Relaxed structures: LaGaO3

A uniaxial stress strained LaGaO3 along [0001]. Positive strain is tensile. The atoms and the rest of the lattice relaxed, so that the only stress is the imposed one.

LaGaO3 (R-3c), -1% uniaxial strain along [0001], relaxed in r2SCAN (VASP):
{"group": "R-3c", "cell": {"a": 5.553, "c": 13.223}, "sites": [["Ga", "6b", 0, 0, 0], ["La", "6a", 0, 0, 0.25], ["O", "18e", 0, 0.4363, 0.25]]}

LaGaO3 (R-3c), -1% uniaxial strain along [0001], relaxed in PBEsol (VASP):
{"group": "R-3c", "cell": {"a": 5.54, "c": 13.141}, "sites": [["Ga", "6b", 0, 0, 0], ["La", "6a", 0, 0, 0.25], ["O", "18e", 0, 0.4331, 0.25]]}

LaGaO3 (R-3c), -2% uniaxial strain along [0001], relaxed in r2SCAN (VASP):
{"group": "R-3c", "cell": {"a": 5.566, "c": 13.089}, "sites": [["Ga", "6b", 0, 0, 0], ["La", "6a", 0, 0, 0.25], ["O", "18e", 0, 0.4356, 0.25]]}

LaGaO3 (R-3c), -2% uniaxial strain along [0001], relaxed in PBEsol (VASP):
{"group": "R-3c", "cell": {"a": 5.554, "c": 13.008}, "sites": [["Ga", "6b", 0, 0, 0], ["La", "6a", 0, 0, 0.25], ["O", "18e", 0, 0.4324, 0.25]]}

LaGaO3 (R-3c), -3% uniaxial strain along [0001], relaxed in r2SCAN (VASP):
{"group": "R-3c", "cell": {"a": 5.58, "c": 12.955}, "sites": [["Ga", "6b", 0, 0, 0], ["La", "6a", 0, 0, 0.25], ["O", "18e", 0, 0.4349, 0.25]]}

LaGaO3 (R-3c), -3% uniaxial strain along [0001], relaxed in PBEsol (VASP):
{"group": "R-3c", "cell": {"a": 5.568, "c": 12.876}, "sites": [["Ga", "6b", 0, 0, 0], ["La", "6a", 0, 0, 0.25], ["O", "18e", 0, 0.4316, 0.25]]}

LaGaO3 (R-3c), -3% uniaxial strain along [0001], other dimensions held, relaxed in r2SCAN (VASP):
{"group": "R-3c", "cell": {"a": 5.539, "c": 12.955}, "sites": [["Ga", "6b", 0, 0, 0], ["La", "6a", 0, 0, 0.25], ["O", "18e", 0, 0.4365, 0.25]]}

LaGaO3 (R-3c), -3% uniaxial strain along [0001], other dimensions held, relaxed in PBEsol (VASP):
{"group": "R-3c", "cell": {"a": 5.526, "c": 12.876}, "sites": [["Ga", "6b", 0, 0, 0], ["La", "6a", 0, 0, 0.25], ["O", "18e", 0, 0.4334, 0.25]]}
